Relaxed structures: GaAl2N3

In GaAl2N3, one Ga atom in 6 (site 1 of 2) was replaced by Zn, Ge or Hg. All runs used one cell of 36 atoms, in which the atoms and the lattice relaxed.

GaAl2N3 (Cm), relaxed in PBEsol (VASP):
{"group": "Cm", "cell": {"a": 11.485, "b": 3.135, "c": 7.42, "beta": 104.8}, "sites": [["Al", "2a", 0.1122, 0, 0.2207], ["Al", "2a", 0.2221, 0.5, 0.9445], ["Al", "2a", 0.2773, 0.5, 0.557], ["Al", "2a", 0.4431, 0, 0.8892], ["Ga", "2a", 0.0566, 0, 0.6119], ["Ga", "2a", 0.3892, 0, 0.2762], ["N", "2a", 0.0186, 0.5, 0.1487], ["N", "2a", 0.071, 0.5, 0.7689], ["N", "2a", 0.1846, 0, 0.4813], ["N", "2a", 0.2353, 0, 0.0908], ["N", "2a", 0.3479, 0.5, 0.8187], ["N", "2a", 0.4019, 0.5, 0.432]]}

Zn substituting for Ga (site 1 of 2) in GaAl2N3 (Cm), 1 in 6, spin-polarized, relaxed in PBEsol (VASP):
36
Lattice="1.8902 0 -7.2003 -5.7609 4.6904 0.0253 5.7609 4.6904 -0.0253" pbc="T T T"
N 4.38 3.127 -6.59
N 4.437 6.248 -6.556
N -1.324 4.696 -6.531
N 1.881 7.817 -6.164
N 1.818 1.561 -6.128
N 1.818 4.693 -6.128
Al 2.771 3.127 -5.617
Al -2.991 4.684 -5.595
Al 2.77 6.26 -5.62
Ga 0.097 1.55 -5.217
Ga 0.097 4.704 -5.217
Zn 0.115 7.817 -5.234
N -0.06 3.127 -4.083
N 5.693 4.729 -4.07
N -0.068 6.216 -4.045
N 3.095 3.127 -3.739
N -2.66 4.69 -3.719
N 3.101 6.254 -3.745
Al -1.732 3.127 -3.174
Al 4.028 4.689 -3.196
Al -1.732 6.255 -3.171
Ga 1.384 3.127 -2.796
Ga -4.373 4.685 -2.782
Ga 1.388 6.259 -2.807
N 1.252 1.561 -1.665
N 1.252 4.693 -1.665
N 1.258 7.817 -1.675
N -1.414 3.127 -1.296
N 4.349 4.689 -1.32
N -1.412 6.256 -1.295
Al -0.447 1.561 -0.792
Al -0.447 4.692 -0.792
Al -0.439 7.817 -0.788
Al -3.103 3.127 -0.381
Al 2.672 4.684 -0.408
Al -3.089 6.26 -0.382

Ge substituting for Ga (site 1 of 2) in GaAl2N3 (Cm), 1 in 6, relaxed in PBEsol (VASP):
36
Lattice="1.8856 0 -7.2044 -5.7669 4.7181 0.0201 5.7669 4.7181 -0.0201" pbc="T T T"
N 4.43 6.289 -6.562
N 4.429 3.145 -6.55
N -1.337 4.72 -6.542
N 1.821 1.568 -6.135
N 1.821 4.723 -6.135
N 1.811 7.863 -6.128
Al 2.744 3.145 -5.618
Al -2.99 4.728 -5.6
Al 2.777 6.281 -5.62
Ga 0.09 1.581 -5.213
Ga 0.09 4.71 -5.213
Ge 0.083 7.863 -5.203
N -0.057 3.145 -4.087
N 5.698 4.707 -4.111
N -0.069 6.302 -4.091
N 3.112 3.145 -3.749
N -2.659 4.715 -3.729
N 3.108 6.293 -3.749
Al -1.726 3.145 -3.183
Al 4.019 4.723 -3.193
Al -1.748 6.286 -3.173
Ga 1.386 3.145 -2.799
Ga -4.374 4.719 -2.772
Ga 1.393 6.289 -2.792
N 1.257 1.575 -1.666
N 1.257 4.715 -1.666
N 1.254 7.863 -1.665
N -1.417 3.145 -1.298
N 4.354 4.715 -1.316
N -1.413 6.293 -1.296
Al -0.442 1.576 -0.8
Al -0.442 4.715 -0.8
Al -0.443 7.863 -0.81
Al -3.102 3.145 -0.389
Al 2.666 4.725 -0.416
Al -3.101 6.284 -0.396

Hg substituting for Ga (site 1 of 2) in GaAl2N3 (Cm), 1 in 6, spin-polarized, relaxed in PBEsol (VASP):
36
Lattice="1.9239 0 -7.2412 -5.812 4.7207 0.0391 5.812 4.7207 -0.0391" pbc="T T T"
N 4.284 3.147 -6.733
N -1.293 4.741 -6.567
N 4.519 6.274 -6.606
N 2.109 7.868 -6.304
N 1.837 1.558 -6.153
N 1.837 4.736 -6.153
Al 2.856 6.276 -5.668
Al 2.758 3.147 -5.647
Al -2.956 4.739 -5.629
Hg 0.184 7.868 -5.293
Ga 0.115 1.579 -5.237
Ga 0.115 4.716 -5.237
N -0.06 3.147 -4.1
N 5.718 4.892 -3.999
N -0.094 6.123 -3.96
N 3.121 3.147 -3.76
N 3.122 6.299 -3.774
N -2.69 4.716 -3.735
Al -1.744 3.147 -3.188
Al 4.036 4.732 -3.197
Al -1.776 6.283 -3.158
Ga 1.386 3.147 -2.803
Ga -4.393 4.725 -2.775
Ga 1.419 6.29 -2.815
N 1.259 1.57 -1.672
N 1.259 4.724 -1.672
N 1.293 7.868 -1.715
N -1.427 3.147 -1.296
N 4.385 4.709 -1.322
N -1.427 6.306 -1.283
Al -0.453 1.569 -0.791
Al -0.453 4.725 -0.791
Al -0.406 7.868 -0.841
Al -3.137 3.147 -0.37
Al 2.693 4.722 -0.433
Al -3.119 6.293 -0.394
